Computed properties of CoVSe4 (Cmmm)

CoVSe4 was built from MnVS4 (Cmmm; itself made from MnO2 by substitution) by replacing Mn by Co, then replacing S by Se.

VASP relaxed the cell in LDA, with PBE PAW potentials (V_sv, Co, Se), a 500 eV cutoff, Gaussian smearing of 0.1 eV. That geometry also served for TPSS (VASP). A copy was also relaxed with the machine-learned potential SevenNet-0.

Computing times, on virtual CPUs of a shared server
Method | k-points | One run
LDA (VASP) | 7×7×11 | 2 min on 1 CPU
TPSS (VASP) | 7×7×11 | 7 min on 2 CPUs
SevenNet-0 | n/a | under 1 s on 1 CPU
One run is the wall time to compute the 6-atom cell from scratch, at fixed geometry with those k-points, plus any analysis of its bands, orbitals and charges, which differs between methods.

A machine-learned potential finds that this structure, once disturbed, distorts and gains at least 129 meV per atom. The density of states is a broadened average over interpolated bands, and can be 20% or more from the value at the Fermi level itself. The properties listed below are for a state with no moment on Co.

Property | Method and value
Formation energy (eV/atom) | LDA gives −0.379, SevenNet-0 gives −0.316
Volume per atom (Å³) | LDA gives 18.13, SevenNet-0 gives 19.32
Density of states at E_F (states/eV per atom) | LDA gives 0.80, TPSS gives 0.71
Highest phonon at Γ (cm⁻¹) | SevenNet-0 gives 303

It has no band gap in LDA, and the states at the Fermi level are mainly Co d, Se p and V d.

At 0 K, local-orbital PW91 in the program SIESTA finds it unstable, with imaginary vibration at the zone centre (down to 47i cm⁻¹).

The crystal is orthorhombic (Cmmm). Its primitive cell in JSON:
{"lattice_angstrom": [[3.92, -4.006, 0.0], [3.92, 4.006, 0.0], [0.0, 0.0, 3.4644]], "species": ["Se", "Se", "Se", "Se", "V", "Co"], "fractional": [[0.708, 0.292, 0.0], [0.1944, 0.1944, 0.5], [0.292, 0.708, 0.0], [0.8056, 0.8056, 0.5], [0.5, 0.5, 0.5], [0.0, 0.0, 0.0]]}